Relaxed structures: TiCo3

In TiCo3, one Co atom in 24 was replaced by Fe, Ni or Ir. All runs used one cell of 32 atoms, in which the atoms and the lattice relaxed.

TiCo3 (Pm-3m), spin-polarized, relaxed in PBEsol:
{"group": "Pm-3m", "cell": {"a": 3.528}, "sites": [["Co", "3c", 0, 0.5, 0.5], ["Ti", "1a", 0, 0, 0]]}

Fe substituting for Co in TiCo3 (Pm-3m), 1 in 24, spin-polarized, relaxed in PBEsol:
{"group": "P4/mmm", "cell": {"a": 7.07, "c": 7.041}, "sites": [["Co", "1b", 0, 0, 0.5], ["Co", "1c", 0.5, 0.5, 0], ["Co", "1d", 0.5, 0.5, 0.5], ["Co", "2e", 0, 0.5, 0.5], ["Co", "2f", 0, 0.5, 0], ["Co", "8s", 0, 0.2501, 0.2487], ["Co", "8t", 0.2499, 0.5, 0.2509], ["Fe", "1a", 0, 0, 0], ["Ti", "4j", 0.2528, 0.2528, 0], ["Ti", "4k", 0.2493, 0.2493, 0.5]]}

Fe substituting for Co in TiCo3 (Pm-3m), 1 in 24, spin-polarized, relaxed in r2SCAN (doubtful):
{"group": "P4/mmm", "cell": {"a": 7.209, "c": 7.144}, "sites": [["Co", "1b", 0, 0, 0.5], ["Co", "1c", 0.5, 0.5, 0], ["Co", "1d", 0.5, 0.5, 0.5], ["Co", "2e", 0, 0.5, 0.5], ["Co", "2f", 0, 0.5, 0], ["Co", "8s", 0, 0.2528, 0.2498], ["Co", "8t", 0.2512, 0.5, 0.2516], ["Fe", "1a", 0, 0, 0], ["Ti", "4j", 0.2544, 0.2544, 0], ["Ti", "4k", 0.2501, 0.2501, 0.5]]}

Ni substituting for Co in TiCo3 (Pm-3m), 1 in 24, spin-polarized, relaxed in PBEsol:
{"group": "P4/mmm", "cell": {"a": 7.065, "c": 7.042}, "sites": [["Co", "1b", 0, 0, 0.5], ["Co", "1c", 0.5, 0.5, 0], ["Co", "1d", 0.5, 0.5, 0.5], ["Co", "2e", 0, 0.5, 0.5], ["Co", "2f", 0, 0.5, 0], ["Co", "8s", 0, 0.2501, 0.2505], ["Co", "8t", 0.2501, 0.5, 0.2501], ["Ni", "1a", 0, 0, 0], ["Ti", "4j", 0.2516, 0.2516, 0], ["Ti", "4k", 0.2497, 0.2497, 0.5]]}

Ni substituting for Co in TiCo3 (Pm-3m), 1 in 24, spin-polarized, relaxed in r2SCAN (doubtful):
{"group": "P4/mmm", "cell": {"a": 7.157, "c": 7.22}, "sites": [["Co", "1b", 0, 0, 0.5], ["Co", "1c", 0.5, 0.5, 0], ["Co", "1d", 0.5, 0.5, 0.5], ["Co", "2e", 0, 0.5, 0.5], ["Co", "2f", 0, 0.5, 0], ["Co", "8s", 0, 0.2504, 0.2509], ["Co", "8t", 0.251, 0.5, 0.2505], ["Ni", "1a", 0, 0, 0], ["Ti", "4j", 0.2485, 0.2485, 0], ["Ti", "4k", 0.2484, 0.2484, 0.5]]}

Ir substituting for Co in TiCo3 (Pm-3m), 1 in 24, spin-polarized, relaxed in PBEsol:
{"group": "P4/mmm", "cell": {"a": 7.091, "c": 7.083}, "sites": [["Co", "1b", 0, 0, 0.5], ["Co", "1c", 0.5, 0.5, 0], ["Co", "1d", 0.5, 0.5, 0.5], ["Co", "2e", 0, 0.5, 0.5], ["Co", "2f", 0, 0.5, 0], ["Co", "8s", 0, 0.2544, 0.2533], ["Co", "8t", 0.2503, 0.5, 0.2515], ["Ir", "1a", 0, 0, 0], ["Ti", "4j", 0.2551, 0.2551, 0], ["Ti", "4k", 0.2503, 0.2503, 0.5]]}

Ir substituting for Co in TiCo3 (Pm-3m), 1 in 24, spin-polarized, relaxed in r2SCAN (doubtful):
{"group": "P4/mmm", "cell": {"a": 7.216, "c": 7.206}, "sites": [["Co", "1b", 0, 0, 0.5], ["Co", "1c", 0.5, 0.5, 0], ["Co", "1d", 0.5, 0.5, 0.5], ["Co", "2e", 0, 0.5, 0.5], ["Co", "2f", 0, 0.5, 0], ["Co", "8s", 0, 0.2558, 0.2542], ["Co", "8t", 0.2516, 0.5, 0.2509], ["Ir", "1a", 0, 0, 0], ["Ti", "4j", 0.2523, 0.2523, 0], ["Ti", "4k", 0.2502, 0.2502, 0.5]]}
